Relaxed structures: Li2MgPb

In Li2MgPb, every Pb atom was replaced by Ga, Cd, Sn or Sb. Each began in the structure of Li2MgPb, and the atoms and the lattice relaxed within its symmetry.

Li2MgPb (P63/mmc), relaxed in PW91 (SIESTA):
{"group": "P6_3/mmc", "cell": {"a": 4.959, "c": 8.798}, "sites": [["Li", "4f", "1/3", "2/3", 0.5803], ["Mg", "2b", 0, 0, 0.25], ["Pb", "2c", "1/3", "2/3", 0.25]]}

Li2MgGa (P63/mmc), unstable to distortion according to a learned potential, relaxed in PBE (GPAW):
{"group": "P6_3/mmc", "cell": {"a": 4.685, "c": 8.193}, "sites": [["Ga", "2c", "1/3", "2/3", 0.25], ["Li", "4f", "1/3", "2/3", 0.5807], ["Mg", "2b", 0, 0, 0.25]]}

Li2MgGa (P63/mmc), unstable to distortion according to a learned potential, relaxed in r2SCAN (VASP):
{"group": "P6_3/mmc", "cell": {"a": 4.642, "c": 8.159}, "sites": [["Ga", "2c", "1/3", "2/3", 0.25], ["Li", "4f", "1/3", "2/3", 0.5803], ["Mg", "2b", 0, 0, 0.25]]}

Li2MgCd (P63/mmc), unstable to distortion according to a learned potential, relaxed in PBE (GPAW):
{"group": "P6_3/mmc", "cell": {"a": 4.892, "c": 8.31}, "sites": [["Cd", "2c", "1/3", "2/3", 0.25], ["Li", "4f", "1/3", "2/3", 0.585], ["Mg", "2b", 0, 0, 0.25]]}

Li2MgCd (P63/mmc), unstable to distortion according to a learned potential, relaxed in r2SCAN (VASP):
{"group": "P6_3/mmc", "cell": {"a": 4.871, "c": 8.288}, "sites": [["Cd", "2c", "1/3", "2/3", 0.25], ["Li", "4f", "1/3", "2/3", 0.5846], ["Mg", "2b", 0, 0, 0.25]]}

Li2MgSn (P63/mmc), relaxed in PBE (GPAW):
{"group": "P6_3/mmc", "cell": {"a": 4.847, "c": 8.62}, "sites": [["Li", "4f", "1/3", "2/3", 0.5818], ["Mg", "2b", 0, 0, 0.25], ["Sn", "2c", "1/3", "2/3", 0.25]]}

Li2MgSn (P63/mmc), relaxed in r2SCAN (VASP):
{"group": "P6_3/mmc", "cell": {"a": 4.832, "c": 8.666}, "sites": [["Li", "4f", "1/3", "2/3", 0.5819], ["Mg", "2b", 0, 0, 0.25], ["Sn", "2c", "1/3", "2/3", 0.25]]}

Li2MgSb (P63/mmc), unstable to distortion according to a learned potential, relaxed in PBE (GPAW):
{"group": "P6_3/mmc", "cell": {"a": 4.938, "c": 8.442}, "sites": [["Li", "4f", "1/3", "2/3", 0.5766], ["Mg", "2b", 0, 0, 0.25], ["Sb", "2c", "1/3", "2/3", 0.25]]}

Li2MgSb (P63/mmc), unstable to distortion according to a learned potential, relaxed in r2SCAN (VASP):
{"group": "P6_3/mmc", "cell": {"a": 4.879, "c": 8.513}, "sites": [["Li", "4f", "1/3", "2/3", 0.5733], ["Mg", "2b", 0, 0, 0.25], ["Sb", "2c", "1/3", "2/3", 0.25]]}

Li2MgSb (P63/mmc), unstable to distortion according to a learned potential, relaxed in PW91 (SIESTA):
{"group": "P6_3/mmc", "cell": {"a": 4.999, "c": 8.447}, "sites": [["Li", "4f", "1/3", "2/3", 0.5779], ["Mg", "2b", 0, 0, 0.25], ["Sb", "2c", "1/3", "2/3", 0.25]]}

Li2MgSn (P63/mmc), held on the lattice of Li2MgPb, relaxed in PBEsol (VASP):
{"group": "P6_3/mmc", "cell": {"a": 4.861, "c": 8.625}, "sites": [["Li", "4f", "1/3", "2/3", 0.5815], ["Mg", "2b", 0, 0, 0.25], ["Sn", "2c", "1/3", "2/3", 0.25]]}

Li2MgSn (P63/mmc), held on the lattice of Li2MgPb, relaxed in PBE (GPAW):
{"group": "P6_3/mmc", "cell": {"a": 4.911, "c": 8.735}, "sites": [["Li", "4f", "1/3", "2/3", 0.5813], ["Mg", "2b", 0, 0, 0.25], ["Sn", "2c", "1/3", "2/3", 0.25]]}

Li2MgSn (P63/mmc), held on the lattice of Li2MgPb, relaxed in r2SCAN (VASP):
{"group": "P6_3/mmc", "cell": {"a": 4.89, "c": 8.774}, "sites": [["Li", "4f", "1/3", "2/3", 0.5815], ["Mg", "2b", 0, 0, 0.25], ["Sn", "2c", "1/3", "2/3", 0.25]]}
